Relaxed structures: Se

One point defect at a time was put into pure Se: Se vacancy; Se interstitial; Cu interstitial. The perfect cell has 27 atoms. Its lattice was held, and the atoms relaxed.

A neutral Cu interstitial in Se (P3221), 27-atom cell, relaxed in PBE+D3(BJ) (VASP):
28
Lattice="0 7.0376 5.1349 -6.0948 3.5188 -5.1349 -6.0948 -3.5188 5.1349" pbc="T T T"
Se -6.552 4.307 -3.35
Se -5.096 3.352 -1.569
Se -4.657 6.234 0.049
Se -6.574 9.658 -0.018
Se -6.728 2.569 0.103
Se -2.525 2.653 0.077
Se -8.391 0.618 1.62
Se -4.586 0.89 1.701
Se -6.648 4.352 1.726
Se -2.567 4.433 1.72
Se -10.802 4.659 1.682
Se -8.627 7.944 1.707
Se -4.538 7.962 1.746
Cu -10.397 1.717 2.115
Se -3.026 0.113 3.38
Se -9.33 3.537 3.398
Se -5.111 3.554 3.418
Se -1.073 3.613 3.436
Se -7.116 7.023 3.356
Se -3.049 7.071 3.453
Se -7.027 -0.095 3.563
Se -8.579 5.969 4.952
Se -4.625 -0.605 5.097
Se -6.589 2.695 5.137
Se -2.566 2.718 5.124
Se -4.568 6.206 5.13
Se -6.596 4.421 6.861
Se -5.103 3.567 8.586
